Relaxed structures: MgZnSe2

In MgZnSe2, one Zn atom in 7 was replaced by Al, Ga or Ag. All runs used one cell of 28 atoms, in which the atoms and the lattice relaxed.

Al substituting for Zn in MgZnSe2 (R3m), 1 in 7, relaxed in PBE:
{"group": "R3", "cell": {"a": 11.07, "c": 20.322}, "sites": [["Al", "3a", 0, 0, 0.9982], ["Mg", "3a", 0, 0, 0.5004], ["Mg", "9b", 0.0491, 0.8081, 0.1664], ["Mg", "9b", 0.1444, 0.4302, 0.4995], ["Se", "3a", 0, 0, 0.1191], ["Se", "3a", 0, 0, 0.6283], ["Se", "9b", 0.048, 0.8092, 0.7891], ["Se", "9b", 0.0494, 0.8121, 0.2942], ["Se", "9b", 0.1417, 0.4289, 0.1231], ["Se", "9b", 0.1466, 0.4329, 0.6293], ["Zn", "9b", 0.0425, 0.8071, 0.6662], ["Zn", "9b", 0.1471, 0.4309, 0.0002]]}

Ga substituting for Zn in MgZnSe2 (R3m), 1 in 7, relaxed in PBE:
{"group": "R3", "cell": {"a": 11.056, "c": 20.36}, "sites": [["Ga", "3a", 0, 0, 0.9975], ["Mg", "3a", 0, 0, 0.4999], ["Mg", "9b", 0.0478, 0.8078, 0.167], ["Mg", "9b", 0.1413, 0.4264, 0.499], ["Se", "3a", 0, 0, 0.1244], ["Se", "3a", 0, 0, 0.628], ["Se", "9b", 0.0447, 0.8073, 0.2948], ["Se", "9b", 0.0475, 0.8101, 0.7896], ["Se", "9b", 0.1347, 0.4175, 0.6274], ["Se", "9b", 0.1441, 0.4289, 0.1219], ["Zn", "9b", 0.0439, 0.8096, 0.6673], ["Zn", "9b", 0.1436, 0.433, 0.9998]]}

Ag substituting for Zn in MgZnSe2 (R3m), 1 in 7, spin-polarized, relaxed in PBE:
{"group": "R3", "cell": {"a": 10.993, "c": 20.466}, "sites": [["Ag", "3a", 0, 0, 0.0021], ["Mg", "3a", 0, 0, 0.5001], ["Mg", "9b", 0.048, 0.2401, 0.1677], ["Mg", "9b", 0.1429, 0.7141, 0.4993], ["Se", "3a", 0, 0, 0.3721], ["Se", "3a", 0, 0, 0.8725], ["Se", "9b", 0.049, 0.2378, 0.5454], ["Se", "9b", 0.0499, 0.2506, 0.041], ["Se", "9b", 0.1396, 0.7117, 0.3715], ["Se", "9b", 0.1431, 0.7143, 0.8776], ["Zn", "9b", 0.0443, 0.2357, 0.6665], ["Zn", "9b", 0.144, 0.7146, 0.9988]]}
